Relaxed structures: CuNiO2

In CuNiO2, every Cu atom was replaced by Li, Ag or Au. Each began in the structure of CuNiO2, and the atoms and the lattice relaxed within its symmetry.

CuNiO2 (P-4m2), relaxed in PBEsol (VASP):
{"group": "P-4m2", "cell": {"a": 2.832, "c": 10.107}, "sites": [["Cu", "2g", 0, 0.5, 0.1284], ["Ni", "2g", 0, 0.5, 0.621], ["O", "1b", 0.5, 0.5, 0], ["O", "1c", 0.5, 0.5, 0.5], ["O", "2f", 0.5, 0.5, 0.258]]}

AgNiO2 (P-4m2), relaxed in PBEsol (VASP):
{"group": "P-4m2", "cell": {"a": 2.898, "c": 11.008}, "sites": [["Ag", "2g", 0, 0.5, 0.1397], ["Ni", "2g", 0, 0.5, 0.6098], ["O", "1b", 0.5, 0.5, 0], ["O", "1c", 0.5, 0.5, 0.5], ["O", "2f", 0.5, 0.5, 0.2835]]}
